Relaxed structures from a DFT study of W on Pb's site in Pb2ZrTiO6 (R3m)

They can include metastable forms and reference structures, such as a clean host or a free molecule. Learned potentials proposed many of the starting structures, and made any amorphous part.

A periodic cell (O78Pb25Ti13WZr13, charge -3, atomic moments summing to 0.9 μB), relaxed in r2SCAN:
130
Lattice="11.4679 -3.3105 4.7477 8.6009 1.6552 -9.4954 2.867 8.2762 9.4954" pbc="T T T"
O 9.916 2.433 -7.624
Ti 8.62 1.624 -6.234
O 10.076 0.797 -5.426
O 7.216 0.713 -5.299
O 12.899 0.753 -5.334
O 15.732 0.83 -5.272
O 8.624 3.285 -5.294
Pb 11.44 3.368 -4.852
Zr 11.517 -0.062 -3.959
Zr 17.225 -0.045 -3.859
Zr 8.526 4.884 -3.847
O 11.283 1.786 -3.034
O 15.623 -0.874 -2.915
O 12.813 4.056 -2.863
O 10.169 4.218 -2.904
O 12.883 -0.896 -2.753
O 18.689 -0.927 -2.828
O 17.161 1.707 -2.843
O 5.639 1.772 -2.799
O 7.042 4.153 -2.734
Pb 14.502 1.719 -2.469
Pb 11.374 6.362 -2.474
W 9.739 0.991 -1.821
Ti 11.397 3.143 -1.558
Ti 14.368 -1.69 -1.529
Ti 5.753 3.284 -1.468
Ti 17.198 3.344 -1.486
O 2.773 0.029 -0.591
O 14.477 -0.049 -0.552
O 8.23 0.128 -0.607
O 15.763 2.422 -0.56
O 4.159 2.532 -0.595
O 9.721 2.705 -0.59
O 10.031 7.481 -0.574
O 12.875 2.441 -0.546
O 18.612 2.453 -0.549
O 17.119 4.926 -0.51
O 11.374 4.962 -0.535
O 12.942 7.442 -0.484
O 6.934 2.641 -0.263
Pb 11.6 -0.122 -0.177
Pb 5.779 -0.052 -0.058
Pb 8.615 4.853 -0.075
Pb 17.038 0.072 -0.046
Pb 14.321 4.932 -0.033
Pb 11.517 9.849 -0.035
Zr 8.605 1.616 0.845
Zr 14.234 1.613 0.884
Zr 2.864 1.65 0.886
Zr 11.442 6.547 0.853
O 10.108 0.723 1.833
O 15.836 0.831 1.838
O 14.411 3.404 1.837
O 4.331 0.743 1.9
O 7.021 0.856 1.947
O 2.918 3.404 1.921
O 20.123 3.399 1.859
O 7.169 5.685 1.921
O 12.925 5.666 1.896
O 18.668 5.7 1.905
O 9.874 5.795 1.899
O 15.612 5.816 1.864
O 11.446 8.342 1.861
O 8.602 3.393 1.952
O 11.447 -1.661 2.114
O 12.838 0.902 2.148
Pb 14.357 8.271 2.248
Pb 8.691 -1.72 2.317
Pb 14.407 -1.743 2.319
Pb 5.85 3.166 2.27
Pb 17.069 3.228 2.285
Pb 8.67 8.181 2.311
Pb 11.421 3.235 2.362
Ti 20.053 4.903 3.229
Ti 14.31 4.951 3.24
Ti 5.755 -0.026 3.256
Ti 11.475 -0.031 3.265
Ti 8.56 4.935 3.262
O 9.931 -0.783 4.215
O 5.651 1.636 4.21
O 11.24 1.672 4.217
O 17.006 1.7 4.185
O 12.903 4.028 4.156
O 7.156 4.094 4.221
O 18.623 4.132 4.197
O 10.037 4.215 4.221
O 15.76 4.181 4.17
O 8.526 6.62 4.186
O 14.263 6.575 4.189
O 19.997 6.615 4.166
O 12.808 -0.753 4.339
O 4.243 4.174 4.276
Pb 11.359 6.62 4.633
Pb 8.69 1.562 4.692
Pb 14.355 1.586 4.674
Pb 17.311 6.539 4.652
Pb 5.762 6.618 4.732
Zr 5.737 3.287 5.646
Zr 17.196 3.265 5.625
Zr 8.632 8.34 5.641
Zr 11.468 3.314 5.65
O 12.626 7.553 6.451
O 12.916 2.352 6.64
O 11.56 5.051 6.648
O 17.211 5.068 6.583
O 9.986 7.216 6.603
O 4.365 7.348 6.631
O 7.04 7.483 6.602
O 7.17 2.316 6.681
O 9.899 2.447 6.66
O 15.6 2.552 6.672
O 5.766 5.049 6.671
Pb 11.481 -0.007 7.073
Pb 14.407 4.827 7.07
Pb 8.73 5.124 7.066
Ti 14.328 1.62 8.02
Ti 5.696 6.565 7.994
Ti 11.579 6.716 7.95
O 12.869 0.79 8.916
O 14.208 3.314 8.946
O 15.865 5.634 8.931
O 18.694 5.802 8.895
O 7.196 5.875 8.922
O 10.032 5.766 8.97
O 12.96 5.884 8.972
Pb 11.514 3.329 9.466
Zr 8.621 4.963 10.364
Zr 14.349 4.974 10.407
O 12.748 4.168 11.354
O 8.628 6.727 11.377

A periodic cell (O78Pb25Ti13WZr13, charge -1, atomic moments summing to 0.9 μB), relaxed in r2SCAN:
130
Lattice="11.4679 -3.3105 4.7477 8.6009 1.6552 -9.4954 2.867 8.2762 9.4954" pbc="T T T"
O 9.906 2.507 -7.63
Ti 8.631 1.623 -6.247
O 12.939 0.759 -5.358
O 10.142 0.936 -5.4
O 8.509 3.327 -5.378
O 7.24 0.732 -5.301
O 15.777 0.887 -5.278
Pb 11.466 3.222 -4.9
Zr 11.546 -0.089 -3.99
Zr 17.223 -0.002 -3.878
Zr 8.587 4.786 -3.82
O 11.622 1.733 -3.003
O 18.68 -0.963 -2.889
O 15.624 -0.782 -2.891
O 9.805 -0.46 -2.921
O 9.852 3.499 -2.857
O 12.662 4.229 -2.924
O 12.904 -0.963 -2.808
O 17.297 1.739 -2.826
O 5.724 1.758 -2.783
O 6.961 4.217 -2.798
Pb 11.506 6.631 -2.459
Pb 14.45 1.573 -2.435
W 9.779 1.415 -2.005
Ti 14.377 -1.702 -1.509
Ti 11.491 3.227 -1.548
Ti 5.777 3.287 -1.454
Ti 17.206 3.327 -1.472
O 8.581 0.253 -0.81
O 2.814 0.028 -0.575
O 14.369 -0.017 -0.574
O 4.231 2.498 -0.575
O 17.119 4.985 -0.569
O 11.281 5.065 -0.637
O 10.086 7.589 -0.552
O 15.828 2.418 -0.537
O 12.926 2.487 -0.537
O 18.69 2.551 -0.519
O 12.976 7.418 -0.536
O 9.873 2.756 -0.397
O 7.002 2.641 -0.281
Pb 11.562 -0.034 -0.185
Pb 8.761 4.92 -0.13
Pb 5.716 0.005 -0.04
Pb 17.095 0.006 -0.012
Pb 14.382 4.972 -0.025
Zr 2.854 1.678 0.882
Zr 8.589 1.687 0.886
Zr 14.283 1.66 0.901
Zr 11.48 6.588 0.852
O 10.098 0.648 1.786
O 4.379 0.75 1.845
O 15.634 5.86 1.84
O 7.096 0.724 1.881
O 15.766 0.697 1.854
O 20.249 3.273 1.914
O 3.022 3.417 1.931
O 14.484 3.42 1.881
O 12.936 5.633 1.865
O 18.678 5.588 1.857
O 9.91 5.783 1.861
O 11.54 8.356 1.883
O 12.82 0.872 2.04
O 7.177 5.626 1.965
O 11.527 -1.649 2.091
O 8.707 3.335 2.075
Pb 14.377 8.234 2.226
Pb 8.697 -1.57 2.282
Pb 14.395 -1.571 2.309
Pb 5.697 3.293 2.296
Pb 17.209 3.254 2.298
Pb 8.673 8.235 2.323
Pb 11.391 3.32 2.35
Ti 5.773 -0.024 3.238
Ti 11.489 0.012 3.248
Ti 14.345 4.918 3.248
Ti 20.091 4.97 3.248
Ti 8.566 4.951 3.272
O 14.236 6.612 4.147
O 9.995 -0.812 4.197
O 5.649 1.662 4.163
O 11.274 1.705 4.2
O 17.007 1.708 4.181
O 12.984 4.029 4.203
O 18.675 4.101 4.184
O 4.388 4.275 4.187
O 15.825 4.267 4.195
O 8.573 6.649 4.173
O 19.966 6.624 4.168
O 12.879 -0.71 4.286
O 7.258 4.099 4.311
O 10.14 4.317 4.251
Pb 14.393 1.636 4.7
Pb 8.648 1.663 4.716
Pb 17.323 6.52 4.661
Pb 5.747 6.63 4.708
Pb 11.35 6.614 4.654
Zr 5.707 3.277 5.641
Zr 17.252 3.266 5.627
Zr 11.487 3.324 5.667
Zr 8.656 8.325 5.667
O 9.91 2.526 6.648
O 15.624 2.584 6.634
O 17.337 5.069 6.605
O 10.012 7.167 6.603
O 4.349 7.304 6.617
O 7.065 7.451 6.597
O 7.175 2.329 6.668
O 12.918 2.327 6.682
O 5.852 5.035 6.67
O 11.73 5.129 6.661
Pb 8.452 5.035 6.982
Pb 11.397 -0.015 7.072
Pb 14.396 4.851 7.053
Ti 14.322 1.628 8.038
Ti 11.465 6.632 7.957
Ti 5.727 6.654 7.987
O 14.207 3.328 8.931
O 15.891 5.651 8.947
O 7.243 5.902 8.913
O 18.731 5.867 8.927
O 13.02 6.061 8.943
O 13 0.71 9.037
O 10.161 5.862 9.016
Pb 11.516 3.143 9.497
Zr 8.652 4.96 10.359
Zr 14.342 5.019 10.391
O 12.767 4.149 11.339
O 8.636 6.699 11.382
Pb 14.345 4.954 14.201

A periodic cell (O78Pb25Ti13WZr13, charge +1, atomic moments summing to 0.9 μB), relaxed in r2SCAN:
130
Lattice="11.4679 -3.3105 4.7477 8.6009 1.6552 -9.4954 2.867 8.2762 9.4954" pbc="T T T"
O 9.894 2.54 -7.639
Ti 8.624 1.626 -6.255
O 10.14 0.972 -5.378
O 8.461 3.329 -5.401
O 7.246 0.715 -5.322
O 12.94 0.797 -5.323
O 15.809 0.9 -5.292
Pb 11.571 3.155 -5.008
Zr 11.586 -0.132 -4.022
Zr 17.239 -0.015 -3.884
Zr 8.564 4.809 -3.868
O 11.595 1.705 -2.973
O 12.939 -1.007 -2.857
O 18.677 -1.018 -2.911
O 15.641 -0.766 -2.871
O 17.328 1.735 -2.85
O 12.622 4.23 -2.947
O 9.89 -0.34 -2.85
O 5.772 1.766 -2.808
O 9.691 3.377 -2.847
O 6.929 4.257 -2.842
Pb 14.492 1.543 -2.451
Pb 11.483 6.619 -2.473
W 9.751 1.538 -2.084
Ti 14.363 -1.706 -1.508
Ti 11.556 3.247 -1.545
Ti 5.799 3.282 -1.473
Ti 17.229 3.326 -1.48
O 8.709 0.308 -0.796
O 11.27 5.02 -0.662
O 2.843 -0.012 -0.557
O 14.295 -0.026 -0.572
O 4.3 2.445 -0.564
O 15.845 2.392 -0.56
O 12.942 2.523 -0.563
O 17.146 4.984 -0.582
O 10.101 7.578 -0.552
O 18.709 2.566 -0.523
O 13.002 7.367 -0.549
O 9.993 2.584 -0.389
O 7.114 2.672 -0.371
Pb 8.7 4.894 -0.065
Pb 11.54 -0.15 0.002
Pb 5.652 -0.031 -0.05
Pb 17.114 -0.017 -0.027
Pb 14.385 4.981 -0.033
Zr 11.475 6.579 0.838
Zr 2.862 1.67 0.857
Zr 8.564 1.655 0.921
Zr 14.31 1.654 0.88
O 12.93 5.602 1.842
O 15.639 5.843 1.843
O 11.571 -1.593 1.902
O 10.052 0.626 1.855
O 4.329 0.707 1.868
O 15.742 0.664 1.863
O 7.043 0.762 1.872
O 12.771 0.856 1.927
O 20.278 3.273 1.897
O 2.999 3.406 1.918
O 14.481 3.399 1.886
O 7.196 5.614 1.931
O 18.689 5.581 1.852
O 9.918 5.814 1.88
O 11.621 8.342 1.873
O 8.743 3.369 1.996
Pb 14.31 8.243 2.192
Pb 8.686 -1.648 2.281
Pb 14.421 -1.588 2.293
Pb 17.214 3.243 2.287
Pb 5.709 3.325 2.294
Pb 11.425 3.321 2.326
Pb 8.636 8.251 2.312
Ti 5.784 -0.036 3.228
Ti 14.351 4.903 3.236
Ti 11.482 0.02 3.263
Ti 8.58 4.948 3.265
Ti 20.095 4.942 3.25
O 14.204 6.607 4.134
O 10.075 -0.923 4.176
O 12.922 -0.744 4.202
O 5.616 1.655 4.159
O 11.331 1.668 4.205
O 17.012 1.691 4.176
O 12.982 4.022 4.193
O 18.692 4.049 4.175
O 4.392 4.253 4.173
O 10.144 4.303 4.235
O 15.822 4.262 4.207
O 8.575 6.624 4.188
O 19.938 6.596 4.175
O 7.25 4.066 4.263
Pb 11.323 6.573 4.594
Pb 14.421 1.646 4.684
Pb 8.633 1.668 4.734
Pb 17.342 6.511 4.668
Pb 5.806 6.626 4.71
Zr 5.703 3.269 5.632
Zr 17.243 3.267 5.621
Zr 11.502 3.324 5.663
Zr 8.68 8.321 5.667
O 7.185 2.323 6.644
O 9.917 2.528 6.631
O 15.636 2.546 6.627
O 5.883 5.025 6.647
O 17.369 5.053 6.616
O 11.749 5.153 6.637
O 10.087 7.218 6.597
O 4.37 7.295 6.63
O 7.097 7.443 6.608
O 12.931 2.344 6.688
Pb 11.455 -0.03 7.041
Pb 14.383 4.841 7.048
Pb 8.461 5.018 6.988
Ti 11.48 6.633 7.948
Ti 14.325 1.606 8.026
Ti 5.735 6.632 7.987
O 14.224 3.312 8.934
O 15.861 5.682 8.945
O 7.263 5.885 8.918
O 18.718 5.858 8.936
O 13.019 6.028 8.918
O 13.004 0.683 9.021
O 10.181 5.907 9.018
Pb 2.881 8.258 9.45
Pb 11.498 3.153 9.488
Zr 14.354 4.934 10.378
Zr 8.645 4.953 10.371
O 12.774 4.158 11.37
O 8.652 6.689 11.4

A periodic cell (O78Pb25Ti13WZr13, charge +3, atomic moments summing to 0.9 μB), relaxed in r2SCAN:
130
Lattice="11.4679 -3.3105 4.7477 8.6009 1.6552 -9.4954 2.867 8.2762 9.4954" pbc="T T T"
O 9.807 2.625 -7.674
Ti 8.603 1.67 -6.263
O 10.189 0.992 -5.501
O 7.26 0.661 -5.383
O 12.963 0.73 -5.258
O 8.436 3.316 -5.306
Pb 11.521 3.446 -4.797
Zr 11.468 0.206 -3.959
Zr 17.154 0.02 -3.846
Zr 8.614 4.879 -3.796
O 9.498 0.694 -3.008
O 18.573 -1.016 -2.852
O 15.518 -0.74 -2.875
O 6.266 1.658 -2.923
O 11.848 1.868 -2.861
O 6.95 4.27 -2.862
O 12.71 -0.935 -2.81
O 17.327 1.772 -2.826
O 10.104 4.008 -2.796
O 12.764 4.342 -2.833
Pb 11.459 6.497 -2.461
Pb 14.282 1.696 -2.427
W 7.973 0.955 -2.145
Ti 14.318 -1.614 -1.476
Ti 11.416 3.253 -1.464
Ti 5.708 3.351 -1.51
Ti 17.201 3.291 -1.447
O 7.397 2.349 -0.808
O 14.163 0.024 -0.55
O 12.931 7.371 -0.591
O 8.44 -0.058 -0.543
O 2.741 -0.009 -0.53
O 4.47 2.292 -0.537
O 15.875 2.366 -0.469
O 13.035 2.649 -0.529
O 18.692 2.595 -0.516
O 11.355 4.968 -0.52
O 17.034 4.951 -0.513
O 9.995 7.531 -0.488
O 10.215 2.346 -0.421
Pb 17.307 0.078 -0.092
Pb 8.658 5.087 -0.055
Pb 5.502 -0.041 0.003
Pb 11.496 0.022 -0.032
Pb 14.265 4.824 -0.032
Zr 11.513 6.623 0.843
Zr 14.363 1.625 0.926
Zr 2.826 1.72 0.864
Zr 8.615 1.693 0.921
Zr 17.121 6.588 0.949
O 11.577 8.403 1.837
O 11.571 -1.556 1.91
O 15.794 0.528 1.937
O 4.231 0.623 1.903
O 9.991 0.653 1.946
O 6.961 0.941 1.88
O 12.712 0.908 1.88
O 3.008 3.42 1.917
O 8.673 3.45 1.868
O 14.377 3.379 1.922
O 20.18 3.368 1.918
O 18.584 5.541 1.906
O 9.919 5.94 1.941
O 7.226 5.728 1.969
O 12.887 5.673 1.987
O 15.61 5.807 2.013
Pb 8.772 8.309 2.163
Pb 14.323 8.359 2.225
Pb 14.197 -1.723 2.279
Pb 8.582 -1.642 2.323
Pb 11.58 3.264 2.282
Pb 5.665 3.359 2.281
Pb 17.25 3.397 2.303
Ti 5.764 0.044 3.234
Ti 8.567 4.935 3.238
Ti 11.434 0.014 3.28
Ti 14.331 5.021 3.326
Ti 20.061 4.991 3.269
O 10.08 -0.914 4.235
O 7.22 -0.67 4.192
O 12.963 -0.712 4.166
O 5.565 1.673 4.202
O 11.35 1.662 4.241
O 7.252 4.048 4.209
O 12.944 4.034 4.23
O 18.662 4.022 4.211
O 15.77 4.159 4.247
O 4.364 4.273 4.203
O 10.138 4.266 4.168
O 19.89 6.635 4.204
O 17.19 1.519 4.318
Pb 11.308 6.471 4.322
O 8.645 6.564 4.307
O 14.148 6.608 4.343
Pb 11.461 -3.271 4.681
Pb 8.645 1.652 4.74
Pb 14.324 1.78 4.725
Pb 5.583 6.622 4.689
Pb 17.121 6.687 4.719
Zr 8.483 8.226 5.485
Zr 5.739 3.317 5.624
Zr 11.463 3.348 5.652
Zr 17.232 3.341 5.663
O 5.906 5.109 6.62
O 11.57 5.243 6.569
O 4.338 7.36 6.618
O 7.217 2.411 6.68
O 12.932 2.373 6.658
O 15.642 2.537 6.658
O 9.907 2.587 6.68
O 17.167 5.103 6.65
O 7.045 7.576 6.681
O 10.072 7.51 6.845
Pb 8.392 4.797 7.042
Pb 14.52 5.022 6.989
Pb 11.482 0.032 7.068
Ti 14.317 1.698 8.015
Ti 5.711 6.618 8
Ti 11.346 6.351 8.093
O 12.955 5.954 8.899
O 12.957 0.752 8.971
O 14.278 3.315 8.981
O 15.813 5.726 8.963
O 7.194 5.898 8.982
O 18.662 5.938 8.979
O 10.092 5.564 9.056
Pb 11.415 3.146 9.506
Zr 14.275 4.967 10.384
O 12.7 4.217 11.409
O 8.707 6.698 11.434

A periodic cell (O36Pb11Ti6WZr6, charge +4), relaxed in r2SCAN:
60
Lattice="5.7339 -6.621 -4.7477 -2.867 8.2762 -4.7477 5.7339 6.621 4.7477" pbc="T T T"
O 4.124 2.558 -7.702
Ti 2.942 1.597 -6.264
O 4.474 0.845 -5.512
O 2.771 3.269 -5.272
O 4.342 5.715 -5.254
O 7.138 5.793 -5.267
O 1.497 5.856 -5.288
O 5.753 -1.769 -5.126
Pb 0.34 3.152 -4.914
Pb 5.843 3.443 -4.848
Pb 8.421 8.271 -4.73
Zr 5.744 0.202 -3.962
Zr 8.659 4.897 -3.897
Zr 2.951 4.886 -3.781
O 3.67 1.01 -3.04
O 0.571 1.591 -2.955
O 3.07 -3.065 -2.914
O 6.136 1.844 -2.868
O 2.921 6.733 -2.863
O 8.663 6.698 -2.923
O 7.065 -0.888 -2.807
O 1.28 4.22 -2.826
O 7.157 8.949 -2.824
O 4.138 9.251 -2.83
O 1.564 -0.759 -2.691
O 4.416 4.051 -2.696
O 7.122 4.32 -2.731
O 1.406 8.95 -2.748
Pb 5.941 6.618 -2.648
Pb 0.179 6.687 -2.573
Pb 5.89 -3.386 -2.458
Pb 8.549 1.612 -2.501
W 2.177 0.946 -2.137
Ti 8.603 -1.657 -1.478
Ti 5.677 3.221 -1.513
Ti -0.043 3.435 -1.513
Ti 2.938 8.278 -1.535
Ti 2.845 -1.974 -1.42
O 1.794 2.31 -0.862
O 2.822 -0.05 -0.641
O 7.414 2.606 -0.596
O 7.255 7.296 -0.631
O 8.509 -0.034 -0.469
O 10.317 2.283 -0.487
Pb 8.382 4.877 -0.505
O 1.508 7.272 -0.519
O 4.345 7.5 -0.521
O 2.672 9.856 -0.499
O 4.41 12.127 -0.534
O 5.885 4.835 -0.374
O 4.61 2.341 -0.306
Pb 5.877 -0.085 -0.087
Pb 2.663 5.036 -0.055
Zr 5.596 6.483 0.704
Zr 8.643 1.722 0.843
Zr 2.935 1.662 0.91
O 2.84 3.393 1.893
O 4.153 5.801 1.913
O 4.308 10.551 2.062
Pb 5.631 3.136 2.151

A periodic cell (O78Pb25Ti13WZr13, charge +2, atomic moments summing to 1.8 μB), relaxed in r2SCAN:
130
Lattice="11.4679 -3.3105 4.7477 8.6009 1.6552 -9.4954 2.867 8.2762 9.4954" pbc="T T T"
O 9.852 2.602 -7.646
Ti 8.607 1.68 -6.248
O 7.265 0.689 -5.371
O 10.145 0.992 -5.379
O 12.955 0.754 -5.258
O 8.45 3.334 -5.315
Pb 11.531 3.352 -4.777
Zr 17.169 0.013 -3.858
Zr 11.354 0.093 -3.84
Zr 8.629 4.901 -3.814
O 18.606 -0.996 -2.855
O 15.553 -0.738 -2.882
O 6.286 1.659 -2.928
O 11.741 1.829 -2.87
O 12.789 -0.933 -2.817
O 9.592 -0.125 -2.777
O 17.347 1.769 -2.84
O 10.122 4.041 -2.809
O 12.796 4.279 -2.833
Pb 11.464 6.51 -2.456
Pb 14.241 1.681 -2.444
W 7.985 0.943 -2.145
Ti 14.321 -1.617 -1.492
Ti 11.417 3.265 -1.467
Ti 17.207 3.301 -1.471
Ti 5.742 3.355 -1.524
O 7.401 2.357 -0.815
O 14.186 0.022 -0.558
O 4.474 2.298 -0.567
O 12.95 7.364 -0.586
O 2.739 -0.001 -0.536
O 8.435 -0.032 -0.471
O 10.191 2.337 -0.467
O 15.884 2.378 -0.49
O 13.017 2.612 -0.539
O 18.704 2.593 -0.542
O 11.369 4.962 -0.526
O 17.081 4.974 -0.545
O 10.042 7.533 -0.53
Pb 17.309 0.097 -0.109
Pb 8.681 5.084 -0.058
Pb 5.59 -0.013 -0.002
Pb 11.483 0.036 -0.043
Pb 14.3 4.87 -0.033
Zr 14.371 1.626 0.909
Zr 2.855 1.704 0.87
Zr 8.616 1.691 0.919
Zr 11.528 6.635 0.86
Zr 17.17 6.625 0.908
O 11.588 -1.553 1.909
O 15.812 0.529 1.91
O 4.262 0.65 1.915
O 10.02 0.67 1.933
O 12.742 0.908 1.885
O 6.975 0.964 1.887
O 18.428 0.979 1.868
O 3.022 3.435 1.896
O 14.414 3.386 1.896
O 20.193 3.392 1.885
O 8.677 3.464 1.859
O 18.622 5.583 1.879
O 12.929 5.657 1.938
O 9.92 5.926 1.895
O 11.593 8.402 1.86
O 7.242 5.744 1.953
O 15.645 5.821 1.955
Pb 8.752 8.297 2.192
Pb 14.234 -1.688 2.294
Pb 8.593 -1.626 2.313
Pb 5.72 3.322 2.296
Pb 11.59 3.294 2.283
Pb 17.287 3.426 2.276
Pb 14.354 8.35 2.32
Ti 8.596 4.945 3.23
Ti 5.732 0.023 3.268
Ti 11.456 0.02 3.272
Ti 14.354 5.002 3.292
Ti 20.091 5.001 3.252
O 10.096 -0.9 4.222
O 7.23 -0.68 4.191
O 12.975 -0.711 4.176
O 5.591 1.682 4.204
O 11.37 1.671 4.224
O 12.974 4.032 4.196
O 18.695 4.027 4.186
O 7.266 4.059 4.196
O 15.807 4.176 4.208
O 4.377 4.282 4.205
O 10.148 4.278 4.158
O 19.941 6.636 4.19
O 17.206 1.526 4.297
O 8.649 6.598 4.262
O 14.188 6.615 4.295
Pb 11.321 6.558 4.485
Pb 11.481 -3.271 4.698
Pb 8.645 1.647 4.731
Pb 14.353 1.756 4.725
Pb 5.594 6.603 4.686
Pb 17.09 6.714 4.727
Zr 8.473 8.242 5.494
Zr 5.752 3.319 5.634
Zr 11.48 3.346 5.629
Zr 17.255 3.345 5.643
O 12.949 2.385 6.642
O 15.652 2.568 6.641
O 5.911 5.101 6.625
O 17.213 5.102 6.635
O 11.611 5.219 6.554
O 4.334 7.329 6.619
O 7.237 2.393 6.66
O 9.926 2.586 6.657
O 7.023 7.583 6.665
O 10.026 7.488 6.752
Pb 14.507 4.925 7.018
Pb 11.475 0.036 7.061
Pb 8.465 4.859 7.056
Ti 14.333 1.669 8.011
Ti 11.446 6.471 8.016
Ti 5.72 6.629 8.001
O 12.962 0.768 8.949
O 12.983 5.937 8.892
O 18.686 5.952 8.948
O 14.29 3.322 8.955
O 10.127 5.656 8.971
O 15.836 5.713 8.955
O 7.217 5.903 8.956
Pb 11.442 3.207 9.476
Zr 14.305 4.977 10.382
O 12.725 4.218 11.384
O 8.723 6.713 11.428

A periodic cell (O36Pb11Ti6WZr6), relaxed in r2SCAN:
60
Lattice="5.7339 -6.621 -4.7477 -2.867 8.2762 -4.7477 5.7339 6.621 4.7477" pbc="T T T"
O 4.225 2.37 -7.695
Ti 2.908 1.645 -6.26
O 5.982 -1.549 -5.369
O 3.004 3.382 -5.379
O 4.298 0.807 -5.276
O 7.054 5.698 -5.203
O 1.242 5.785 -5.159
O 4.2 5.916 -5.238
Pb 5.892 3.305 -4.773
Pb 3.013 8.113 -4.799
Zr 5.662 -0.007 -3.852
Zr 8.74 4.975 -3.899
Zr 2.953 4.832 -3.823
O 7.313 -0.799 -2.871
O 1.628 -0.357 -2.878
O 7.323 3.95 -2.898
O -1.101 4.295 -2.926
O 4.258 8.937 -2.914
O 4.318 -1.071 -2.825
O 5.804 1.735 -2.784
O 1.739 3.453 -2.846
O 4.596 4.23 -2.84
O 2.69 6.58 -2.784
O 1.563 9.065 -2.81
O 7.232 9.187 -2.776
O 8.502 6.643 -2.721
Pb 5.915 6.615 -2.559
Pb 5.904 -3.414 -2.502
Pb 8.366 1.615 -2.54
Pb 0.041 6.62 -2.466
W 1.691 1.483 -2.054
Ti 2.932 -1.659 -1.552
Ti -0.014 3.228 -1.568
Ti 8.625 -1.686 -1.49
Ti 5.701 3.248 -1.476
Ti 2.875 8.257 -1.507
O 2.825 0.319 -0.806
O 7.212 2.456 -0.57
O 6.063 4.987 -0.569
O 4.293 7.379 -0.601
O 7.123 7.628 -0.58
O 3.067 9.966 -0.612
O 4.17 12.73 -0.619
O 8.595 -0.006 -0.53
O 10.046 2.592 -0.485
O 1.585 2.669 -0.411
O 1.472 7.605 -0.446
O 4.432 2.688 -0.324
Pb 8.582 4.926 -0.204
Pb 5.858 9.784 -0.248
Pb 2.655 4.919 -0.127
Zr 5.621 6.526 0.752
Zr 2.95 1.638 0.9
Zr 8.623 1.673 0.855
O 5.62 8.373 1.726
O 8.321 3.504 1.895
O 2.724 3.36 2.011
O 4.355 5.616 2.007
Pb 5.757 3.261 2.249
Pb 5.666 6.576 4.572

A periodic cell (O78Pb25Ti13WZr13), relaxed in r2SCAN:
130
Lattice="11.4679 -3.3105 4.7477 8.6009 1.6552 -9.4954 2.867 8.2762 9.4954" pbc="T T T"
O 9.97 2.345 -7.643
Ti 8.586 1.648 -6.252
O 7.045 0.98 -5.409
O 8.715 3.34 -5.377
O 9.973 0.744 -5.318
O 15.765 0.811 -5.305
O 12.856 0.956 -5.246
Pb 11.556 3.289 -4.768
Zr 17.183 0.024 -3.872
Zr 11.404 0.055 -3.817
Zr 8.631 4.814 -3.828
O 5.6 1.744 -3.015
O 15.743 -0.997 -2.871
O 13.012 -0.769 -2.866
O 18.759 -0.772 -2.894
O 7.376 3.502 -2.861
O 12.942 3.984 -2.893
O 11.446 1.777 -2.798
O 17.154 1.766 -2.836
O 10.26 4.239 -2.814
Pb 14.237 1.747 -2.455
Pb 11.471 6.556 -2.454
W 7.42 1.51 -2.053
Ti 14.298 -1.626 -1.528
Ti 5.691 3.241 -1.546
Ti 17.223 3.29 -1.464
Ti 11.427 3.284 -1.45
O 8.534 0.325 -0.809
O 2.877 0.017 -0.584
O 12.933 2.43 -0.561
O 15.733 2.597 -0.563
O 11.674 5.013 -0.585
O 9.952 7.371 -0.558
O 12.822 7.573 -0.568
O 14.43 -0.009 -0.546
O 18.564 2.374 -0.466
O 4.293 2.523 -0.5
O 7.323 2.673 -0.421
O 10.165 2.67 -0.303
Pb 17.171 -0.03 -0.177
Pb 5.63 -0.038 -0.15
Pb 8.536 4.895 -0.094
Pb 14.281 4.979 -0.06
Pb 11.559 0.023 -0.023
Zr 2.879 1.647 0.894
Zr 8.641 1.648 0.917
Zr 14.378 1.673 0.893
Zr 11.443 6.616 0.859
O 7.101 0.681 1.82
O 16.022 0.944 1.828
O 18.778 5.844 1.844
O 11.486 -1.58 1.919
O 12.884 0.724 1.878
O 10.166 0.763 1.89
O 19.879 3.301 1.904
O 2.713 3.422 1.894
O 14.219 3.43 1.909
O 10.055 5.589 1.902
O 15.735 5.689 1.902
O 7.337 5.85 1.875
O 13.039 5.877 1.878
O 11.324 8.373 1.879
O 4.381 0.879 1.99
O 8.484 3.374 1.98
Pb 8.631 8.325 2.2
Pb 8.545 -1.659 2.313
Pb 14.145 -1.721 2.286
Pb 5.787 3.255 2.3
Pb 17.194 3.335 2.308
Pb 11.491 3.362 2.295
Pb 14.351 8.272 2.327
Ti 5.718 -0.01 3.239
Ti 8.623 4.942 3.234
Ti 14.351 4.989 3.247
Ti 11.453 0.023 3.28
Ti 20.059 4.976 3.256
O 17.395 1.745 4.126
O 12.88 -0.851 4.198
O 10.015 -0.743 4.206
O 5.871 1.694 4.17
O 11.557 1.688 4.207
O 4.244 4.1 4.191
O 9.971 4.061 4.232
O 15.689 4.102 4.211
O 7.113 4.279 4.192
O 12.81 4.335 4.215
O 18.561 4.32 4.202
O 8.767 6.623 4.169
O 20.16 6.638 4.165
O 14.417 6.663 4.186
Pb 11.576 6.62 4.615
Pb 14.305 1.626 4.731
Pb 8.619 1.659 4.731
Pb 5.605 6.568 4.673
Pb 17.156 6.618 4.689
Zr 8.475 8.196 5.468
Zr 5.773 3.323 5.617
Zr 17.228 3.264 5.599
Zr 11.459 3.356 5.652
O 15.73 2.354 6.615
O 7.34 2.555 6.639
O 13.031 2.558 6.625
O 5.582 5.084 6.624
O 16.993 5.06 6.606
O 11.206 5.18 6.646
O 12.869 7.233 6.607
O 4.426 7.53 6.577
O 10.194 7.939 6.614
O 10.029 2.38 6.678
O 7.148 7.306 6.652
Pb 11.484 -0.043 7.047
Pb 14.498 4.949 6.968
Pb 8.6 4.906 7.059
Ti 14.311 1.646 8
Ti 5.699 6.607 7.994
Ti 11.479 6.664 7.952
O 8.736 3.345 8.929
O 14.421 3.347 8.9
O 18.537 5.696 8.879
O 15.669 5.913 8.908
O 9.905 6.081 8.901
O 12.849 0.916 8.977
O 7.059 5.709 8.956
O 12.746 5.938 9.05
Pb 11.419 3.144 9.498
Zr 8.592 4.995 10.377
Zr 14.271 4.97 10.352
O 12.849 3.957 11.355
O 8.505 6.666 11.516
Pb 14.344 4.968 14.197
